Relaxed structures: TiMoN2

One point defect at a time was put into TiMoN2: N vacancy (next to 2 Mo and 4 Ti); N vacancy (next to 4 Mo and 2 Ti); Mo vacancy (site 3 of 3). The perfect cell has 32 atoms. Its lattice was held, and the atoms relaxed.

A neutral N vacancy (next to 2 Mo and 4 Ti) in TiMoN2 (C2/m), 32-atom cell, relaxed in PBEsol:
31
Lattice="0 -5.6573 0 -4.9058 2.8286 -0.0006 -0.0012 0 -11.0746" pbc="T T T"
Mo -2.46 -4.239 -11.022
Ti -4.899 -2.829 -11.03
Mo -2.46 -1.419 -11.022
Mo -4.903 0 -11.025
N -1.65 -2.829 -9.608
N -4.09 -1.426 -9.617
N -1.64 0 -9.583
N -4.09 1.426 -9.617
Mo -0.013 -2.829 -8.263
Ti -2.428 -1.397 -8.276
Ti -0.028 0 -8.284
Ti -2.428 1.397 -8.276
N -0.8 -4.268 -6.889
N -0.8 -1.389 -6.889
N -3.267 0 -6.908
Mo -0.019 -2.829 -5.489
Mo -2.421 -1.367 -5.468
Mo -2.421 1.367 -5.468
Ti -0.061 0 -5.442
N -1.659 -2.829 -4.093
N -4.09 -1.421 -4.096
N -1.625 0 -4.065
N -4.09 1.421 -4.096
Ti -4.899 -2.829 -2.711
Ti -2.465 -1.421 -2.717
Mo -4.902 0 -2.718
Ti -2.465 1.421 -2.717
N -3.27 -2.829 -1.369
N -3.263 0 -1.363
N -0.821 -4.253 -1.35
N -0.821 -1.405 -1.35

A neutral N vacancy (next to 4 Mo and 2 Ti) in TiMoN2 (C2/m), 32-atom cell, relaxed in PBEsol:
31
Lattice="0 -5.6573 0 -4.9058 2.8286 -0.0006 -0.0012 0 -11.0746" pbc="T T T"
Mo -2.452 -1.41 -11.024
Mo -4.895 0 -11.025
Mo -2.452 1.41 -11.024
Ti -4.906 2.829 -11.022
N -1.647 -2.829 -9.591
N -4.078 -1.422 -9.61
N -1.628 0 -9.591
N -4.078 1.422 -9.61
Ti -2.421 -4.208 -8.285
Ti -4.898 -2.829 -8.266
Mo -0.023 -2.829 -8.255
Ti -2.421 -1.449 -8.285
N -0.836 -4.252 -6.894
N -3.262 -2.829 -6.915
N -0.836 -1.405 -6.894
Mo -2.436 -4.184 -5.456
Mo -0.066 -2.829 -5.462
Mo -2.436 -1.473 -5.456
Ti -0.001 0 -5.494
N -1.651 -2.829 -4.082
N -4.088 -1.417 -4.111
N -1.647 0 -4.087
N -4.088 1.417 -4.111
Ti -2.476 -1.392 -2.709
Mo -4.882 0 -2.716
Ti -0.01 0 -2.719
Ti -2.476 1.392 -2.709
N -0.818 -4.251 -1.353
N -3.269 -2.829 -1.376
N -0.818 -1.406 -1.353
N -3.259 0 -1.349

A neutral Mo vacancy (site 3 of 3) in TiMoN2 (C2/m), 32-atom cell, relaxed in PBEsol:
{"group": "C2/m", "cell": {"a": 9.812, "b": 5.657, "c": 11.075, "beta": 90.01}, "sites": [["Mo", "2d", 0, 0.5, 0.5], ["Mo", "4i", 0.001, 0.5, 0.7644], ["Mo", "8j", 0.2497, 0.2602, 0.248], ["N", "4i", 0.1663, 0, 0.8823], ["N", "4i", 0.1664, 0.5, 0.3789], ["N", "4i", 0.1667, 0, 0.3758], ["N", "4i", 0.1724, 0.5, 0.8746], ["N", "8j", 0.0835, 0.2495, 0.6248], ["N", "8j", 0.0858, 0.2414, 0.1244], ["Ti", "2a", 0, 0, 0], ["Ti", "2c", 0, 0, 0.5], ["Ti", "4e", 0.25, 0.25, 0], ["Ti", "4f", 0.25, 0.25, 0.5], ["Ti", "4i", 0.0001, 0, 0.248]]}
